Relaxed structures: Ta6FeAl2

In Ta6FeAl2, a fraction x of the Al atoms was replaced by Ga. Every composition used one cell of 9 atoms with 2 of these sites, and the atoms and the lattice relaxed.

Ta6FeAl2 (P-62m), unstable to distortion according to a learned potential, relaxed in MS-B86bl (VASP):
{"group": "P-62m", "cell": {"a": 7.324, "c": 3.206}, "sites": [["Al", "2d", "1/3", "2/3", 0.5], ["Fe", "1a", 0, 0, 0], ["Ta", "3f", 0, 0.4013, 0], ["Ta", "3g", 0, 0.7464, 0.5]]}

Ta6FeAlGa (P-6), relaxed in PBEsol (GPAW):
{"group": "P-6", "cell": {"a": 7.237, "c": 3.248}, "sites": [["Al", "1d", "1/3", "2/3", 0.5], ["Fe", "1e", "2/3", "1/3", 0], ["Ga", "1b", 0, 0, 0.5], ["Ta", "3j", 0.0695, 0.332, 0], ["Ta", "3k", 0.4126, 0.3328, 0.5]]}

Ta6FeAlGa (P-6), relaxed in MS-B86bl (VASP):
{"group": "P-6", "cell": {"a": 7.24, "c": 3.254}, "sites": [["Al", "1d", "1/3", "2/3", 0.5], ["Fe", "1e", "2/3", "1/3", 0], ["Ga", "1b", 0, 0, 0.5], ["Ta", "3j", 0.0696, 0.3304, 0], ["Ta", "3k", 0.4129, 0.3326, 0.5]]}

Ta6FeGa2 (P-62m), relaxed in PBEsol (GPAW):
{"group": "P-62m", "cell": {"a": 7.195, "c": 3.271}, "sites": [["Fe", "1a", 0, 0, 0], ["Ga", "2d", "1/3", "2/3", 0.5], ["Ta", "3f", 0, 0.405, 0], ["Ta", "3g", 0, 0.7464, 0.5]]}

Ta6FeGa2 (P-62m), relaxed in MS-B86bl (VASP):
{"group": "P-62m", "cell": {"a": 7.188, "c": 3.277}, "sites": [["Fe", "1a", 0, 0, 0], ["Ga", "2d", "1/3", "2/3", 0.5], ["Ta", "3f", 0, 0.4064, 0], ["Ta", "3g", 0, 0.7467, 0.5]]}
